Relaxed structures: Cd2Hg2SeTe3

In Cd2Hg2SeTe3, every Cd atom was replaced by Mg, Mn or Zn. Each began in the structure of Cd2Hg2SeTe3, and the atoms and the lattice relaxed within its symmetry.

Mg2Hg2SeTe3 (P3m1), relaxed in PBEsol (GPAW):
{"group": "P3m1", "cell": {"a": 4.515, "c": 14.748}, "sites": [["Hg", "1a", 0, 0, 0.7585], ["Hg", "1c", "2/3", "1/3", 0.9925], ["Mg", "1a", 0, 0, 0.2473], ["Mg", "1c", "2/3", "1/3", 0.5007], ["Se", "1a", 0, 0, 0.9394], ["Te", "1a", 0, 0, 0.4367], ["Te", "1c", "2/3", "1/3", 0.1843], ["Te", "1c", "2/3", "1/3", 0.6905]]}

Mn2Hg2SeTe3 (P3m1), spin-polarized, relaxed in PBEsol (GPAW):
{"group": "P3m1", "cell": {"a": 4.454, "c": 14.442}, "sites": [["Hg", "1a", 0, 0, 0.7568], ["Hg", "1c", "2/3", "1/3", 0.9959], ["Mn", "1a", 0, 0, 0.2504], ["Mn", "1c", "2/3", "1/3", 0.4959], ["Se", "1a", 0, 0, 0.9402], ["Te", "1a", 0, 0, 0.4375], ["Te", "1c", "2/3", "1/3", 0.1929], ["Te", "1c", "2/3", "1/3", 0.6804]]}

Zn2Hg2SeTe3 (P3m1), relaxed in PBEsol (GPAW):
{"group": "P3m1", "cell": {"a": 4.366, "c": 14.419}, "sites": [["Hg", "1a", 0, 0, 0.7551], ["Hg", "1c", "2/3", "1/3", 0.0008], ["Se", "1a", 0, 0, 0.938], ["Te", "1a", 0, 0, 0.4364], ["Te", "1c", "2/3", "1/3", 0.1957], ["Te", "1c", "2/3", "1/3", 0.6763], ["Zn", "1a", 0, 0, 0.2535], ["Zn", "1c", "2/3", "1/3", 0.4943]]}

Zn2Hg2SeTe3 (P3m1), held on the lattice of Cd2Hg2SeTe3, relaxed in PBEsol (GPAW):
{"group": "P3m1", "cell": {"a": 4.523, "c": 14.822}, "sites": [["Hg", "1a", 0, 0, 0.7534], ["Hg", "1c", "2/3", "1/3", 0.9991], ["Se", "1a", 0, 0, 0.9372], ["Te", "1a", 0, 0, 0.4372], ["Te", "1c", "2/3", "1/3", 0.1954], ["Te", "1c", "2/3", "1/3", 0.6783], ["Zn", "1a", 0, 0, 0.2537], ["Zn", "1c", "2/3", "1/3", 0.4956]]}

Zn2Hg2SeTe3 (P3m1), held on the lattice of Cd2Hg2SeTe3, relaxed in r2SCAN (VASP):
{"group": "P3m1", "cell": {"a": 4.577, "c": 14.997}, "sites": [["Hg", "1a", 0, 0, 0.7539], ["Hg", "1c", "2/3", "1/3", 0.9989], ["Se", "1a", 0, 0, 0.9372], ["Te", "1a", 0, 0, 0.437], ["Te", "1c", "2/3", "1/3", 0.1952], ["Te", "1c", "2/3", "1/3", 0.6785], ["Zn", "1a", 0, 0, 0.2534], ["Zn", "1c", "2/3", "1/3", 0.4959]]}
